Relaxed structures: Al2PSb

In Al2PSb, one Al atom in 12 (next to 3 P and 1 Sb) was replaced by Cd or Pb. All runs used one cell of 24 atoms, in which the atoms and the lattice relaxed.

Cd substituting for Al (next to 3 P and 1 Sb) in Al2PSb (Pmm2), 1 in 12, relaxed in PBEsol (VASP):
24
Lattice="-4.0371 -0.0028 -5.8815 4.0371 -0.0028 -5.8815 0 -12.5051 -0.0054" pbc="T T T"
Cd 0 -8.019 -11.575
Al 0 -4.446 -11.644
Al -2.047 -6.242 -8.687
Al 2.047 -6.242 -8.687
Sb 0 -10.183 -7.334
P 0 -6.267 -7.327
Sb 0 -2.322 -7.343
Al 0 -0.003 -6.089
Al 0 -4.469 -5.756
Al 0 -8.045 -5.699
P -2.029 -4.416 -4.418
P 2.029 -4.416 -4.418
Sb -2.026 -0.018 -4.39
Sb 2.026 -0.018 -4.39
P -1.921 -8.095 -4.302
P 1.921 -8.095 -4.302
Al -2.018 -2.402 -3.156
Al 2.018 -2.402 -3.156
Al -1.976 -10.134 -3.14
Al 1.976 -10.134 -3.14
P 0 -6.124 -1.506
Sb 0 -2.322 -1.475
Sb 0 -10.254 -1.418
Al 0 -0.041 -0.214

Pb substituting for Al (next to 3 P and 1 Sb) in Al2PSb (Pmm2), 1 in 12, spin-polarized, relaxed in PBEsol (VASP):
24
Lattice="-4.1768 0.0105 -5.8017 4.1768 0.0105 -5.8017 0 -12.5116 0.0226" pbc="T T T"
Al 0 -4.355 -11.439
Pb 0 -8.079 -11.348
Al -2.122 -6.173 -8.568
Al 2.122 -6.173 -8.568
Sb 0 -10.181 -7.276
P 0 -6.227 -7.262
Sb 0 -2.285 -7.278
Al 0 -12.49 -5.959
Al 0 -8.043 -5.693
Al 0 -4.418 -5.679
P -2.088 -4.379 -4.368
P 2.088 -4.379 -4.368
Sb -2.064 -0.016 -4.357
Sb 2.064 -0.016 -4.357
P -1.818 -8.105 -4.172
P 1.818 -8.105 -4.172
Al -2.08 -2.372 -3.064
Al 2.08 -2.372 -3.064
Al -2.058 -10.176 -3.037
Al 2.058 -10.176 -3.037
Sb 0 -10.426 -1.472
P 0 -6.052 -1.495
Sb 0 -2.312 -1.47
Al 0 -0.099 -0.083
